Relaxed structures: MgZnSnO4

In MgZnSnO4, one Sn atom in 4 was replaced by Al, Ge or Ta. All runs used one cell of 28 atoms, in which the atoms and the lattice relaxed.

Al substituting for Sn in MgZnSnO4 (Imma), 1 in 4, spin-polarized, relaxed in PBEsol (VASP):
28
Lattice="0 5.9979 0 6.0422 0 0 0 0 -8.5312" pbc="T T T"
Zn 3.021 0.057 -8.487
O 1.494 1.499 -8.501
O 4.548 1.499 -8.501
Zn 3.021 2.942 -8.487
O 1.639 4.498 -8.485
O 4.403 4.498 -8.485
Al 0 1.499 -7.432
O 0 3.004 -6.435
O 3.021 3.139 -6.44
Mg 1.461 4.498 -6.433
Mg 4.581 4.498 -6.433
O 3.021 5.858 -6.44
O 0 5.993 -6.435
Sn 3.021 1.499 -5.375
O 1.414 4.498 -4.352
O 4.628 4.498 -4.352
Zn 0 0.027 -4.344
Zn 0 2.972 -4.344
O 1.439 1.499 -4.173
O 4.603 1.499 -4.173
Sn 3.021 4.498 -3.184
O 0 0.094 -2.213
O 0 2.905 -2.213
O 3.021 0.114 -2.052
Mg 1.491 1.499 -2.074
Mg 4.551 1.499 -2.074
O 3.021 2.885 -2.052
Sn 0 4.498 -1.06

Ge substituting for Sn in MgZnSnO4 (Imma), 1 in 4, relaxed in PBEsol (VASP):
28
Lattice="0 6.0196 0 6.0602 0 0 0 0 -8.5457" pbc="T T T"
Zn 3.03 0.018 -8.515
O 1.467 1.505 -8.524
O 4.593 1.505 -8.524
Zn 3.03 2.992 -8.515
O 1.617 4.515 -8.478
O 4.444 4.515 -8.478
Ge 0 1.505 -7.476
O 0 0.014 -6.467
O 0 2.996 -6.467
O 3.03 3.128 -6.463
O 3.03 5.902 -6.463
Mg 1.503 4.515 -6.444
Mg 4.557 4.515 -6.444
Sn 3.03 1.505 -5.36
O 1.426 4.515 -4.378
O 4.634 4.515 -4.378
Zn 0 0.02 -4.296
Zn 0 2.99 -4.296
O 1.442 1.505 -4.182
O 4.618 1.505 -4.182
Sn 3.03 4.515 -3.198
O 0 0.095 -2.199
O 0 2.915 -2.199
O 3.03 0.112 -2.05
Mg 1.494 1.505 -2.1
Mg 4.566 1.505 -2.1
O 3.03 2.897 -2.05
Sn 0 4.515 -1.051

Ta substituting for Sn in MgZnSnO4 (Imma), 1 in 4, relaxed in PBEsol (VASP):
28
Lattice="0 6.0861 0 6.1433 0 0 0 0 -8.6475" pbc="T T T"
O 1.609 4.565 -8.548
O 4.535 4.565 -8.548
Ta 0 1.522 -7.586
O 3.072 3.132 -6.58
O 3.072 5.997 -6.58
O 0 3.08 -6.546
Mg 1.562 4.565 -6.483
Mg 4.581 4.565 -6.483
O 0 6.05 -6.546
Sn 3.072 1.522 -5.384
O 1.416 4.565 -4.435
O 4.727 4.565 -4.435
O 1.415 1.522 -4.256
O 4.728 1.522 -4.256
Zn 0 3.056 -4.263
Zn 0 6.073 -4.263
Sn 3.072 4.565 -3.247
O 0 0.129 -2.182
Mg 1.543 1.522 -2.177
Mg 4.601 1.522 -2.177
O 0 2.914 -2.182
O 3.072 0.121 -2.057
O 3.072 2.922 -2.057
Sn 0 4.565 -1.085
O 1.528 1.522 -0.015
O 4.615 1.522 -0.015
Zn 3.072 3.094 -0.014
Zn 3.072 6.035 -0.014
